Relaxed structures: Hf2TiC3

One point defect at a time was put into Hf2TiC3: C vacancy (next to 2 Hf and 4 Ti); C interstitial; H interstitial. The perfect cell has 30 atoms. Its lattice was held, and the atoms relaxed.

A neutral C vacancy (next to 2 Hf and 4 Ti) in Hf2TiC3 (I4/mmm), 30-atom cell, relaxed in PBEsol:
{"group": "I4/m", "cell": {"a": 7.154, "c": 13.507}, "sites": [["C", "4e", 0, 0, 0.3329], ["C", "8h", 0.0974, 0.2988, 0.5], ["C", "16i", 0.0997, 0.2989, 0.1611], ["Hf", "4e", 0, 0, 0.1683], ["Hf", "16i", 0.1023, 0.3004, 0.3357], ["Ti", "2b", 0, 0, 0.5], ["Ti", "8h", 0.1091, 0.3193, 0]]}

A neutral C interstitial in Hf2TiC3 (I4/mmm), 30-atom cell, relaxed in PBEsol:
31
Lattice="-3.1995 6.399 0 6.399 3.1995 0 -4.7993 1.5998 -6.7535" pbc="T T T"
C -7.799 8.022 -6.752
C -4.999 8.079 -6.752
Ti -3.164 3.602 -6.719
C -4.799 4.851 -6.739
C -1.549 4.919 -6.745
Ti -6.434 6.1 -6.719
Ti -3.171 6.445 -6.747
Ti -0.029 6.456 -6.747
C -1.651 7.982 -6.745
C 0 3.251 -4.573
C -3.195 3.281 -4.535
Hf 1.615 4.849 -4.501
Hf -4.799 4.851 -4.497
Hf -1.576 4.864 -4.507
C 0.014 6.438 -4.542
C -3.213 6.463 -4.542
Hf -1.623 8.038 -4.507
Hf -4.815 8.052 -4.501
C -0.004 9.621 -4.535
C -1.588 1.641 -2.204
Hf 0 3.251 -2.23
Hf 3.214 3.261 -2.227
C -1.604 4.809 -2.222
C 1.588 4.861 -2.204
Hf -3.185 6.448 -2.25
Hf 3.185 6.44 -2.227
Hf -0.015 6.453 -2.25
C -1.595 8.092 -2.222
C 1.6 8.05 -2.175
C -1.6 6.451 -0.198
Ti 1.6 8.05 0

A neutral H interstitial in Hf2TiC3 (I4/mmm), 30-atom cell, relaxed in PBEsol:
31
Lattice="-3.1995 6.399 0 6.399 3.1995 0 -4.7993 1.5998 -6.7535" pbc="T T T"
C -3.215 3.191 -4.577
C -0.017 3.182 -4.582
Hf 1.579 4.793 -4.564
C -3.216 6.385 -4.578
C -0.014 6.398 -4.584
Hf -4.819 7.984 -4.551
C -0.021 9.593 -4.576
Hf -4.811 4.796 -4.547
Hf -1.616 4.789 -4.545
Hf -1.617 7.985 -4.545
Hf 3.156 3.19 -2.278
C -1.62 1.596 -2.21
Hf -0.023 3.195 -2.245
C -1.617 4.793 -2.218
C 1.577 4.79 -2.223
Hf -3.221 6.389 -2.23
Hf -0.018 6.387 -2.241
Hf 3.183 6.389 -2.246
C -1.623 7.986 -2.221
C 1.581 7.984 -2.21
H 4.147 3.19 -0.523
Ti 1.576 1.57 -0.024
C -0.018 3.197 -0.018
C 3.106 3.189 -0.008
Ti -1.618 4.809 -0.019
Ti 1.569 4.79 -0.023
Ti 4.832 4.901 0
C -3.202 6.387 -0.019
C -0.011 6.383 -0.019
C 3.188 6.393 -0.016
Ti 1.628 7.878 -0.002
